Trigonal LaMgPO from first principles

This crystal was derived from LaZnPO (R-3m) by replacing Zn by Mg.

Method
Structure relaxed by r2SCAN in the program VASP. Also run on that structure: mBEEF (VASP). Relaxed separately: PBEsol (VASP) and the machine-learned potential MACE-MPA-0.

Computing times, on virtual CPUs of a shared Intel Xeon server
Method | k-points | One run
r2SCAN (VASP) | 10×10×10 | 4.1 min on 12 CPUs
PBEsol (VASP) | 10×10×10 | 3.8 min on 2 CPUs
mBEEF (VASP) | 10×10×10 | 10 min on 4 CPUs
MACE-MPA-0 | n/a | under 1 s on 1 CPU
One run is the wall time to compute the 8-atom cell from scratch, at fixed geometry with those k-points, plus any analysis of its bands, orbitals and charges, which differs between methods.

The formation energy's elemental references include orthorhombic P. mBEEF is a meta-GGA that was fitted to molecules, solids and adsorption together. mBEEF typically makes a semiconductor's gap 0.5 eV too narrow.

Structure
The crystal is trigonal (R-3m). Its primitive cell in POSCAR format:
LaMgPO
1.0
-4.1556 0 0
2.0778 -3.5989 0
2.0778 1.1996 10.5886
O P Mg La
2 2 2 2
Direct
0.3889 0.1944 0.5833
0.6111 0.8056 0.4167
0.7745 0.3872 0.1617
0.2255 0.6128 0.8383
0.6072 0.3036 0.9108
0.3928 0.6964 0.0892
0.2394 0.1197 0.359
0.7606 0.8803 0.641

La has 4 O at 2.37 to 2.48 Å; Mg has 4 P at 2.52 to 2.66 Å.

Stability
At 0 K, MACE-MPA-0 finds no imaginary vibration in a supercell of 32 atoms.

Properties
Band gap (eV): r2SCAN gives 2.26, PBEsol gives 1.88, mBEEF gives 2.48
Formation energy (eV/atom): r2SCAN gives −2.295, PBEsol gives −2.082, MACE-MPA-0 gives −2.111
Volume per atom (Å³): r2SCAN gives 19.79, PBEsol gives 19.34, MACE-MPA-0 gives 19.60
Bulk modulus (GPa): MACE-MPA-0 gives 92
Harmonic-mean hole mass (m_e): r2SCAN gives 0.72

In r2SCAN the gap is indirect; the valence edge is mainly P p; the conduction edge is mainly La d and La f.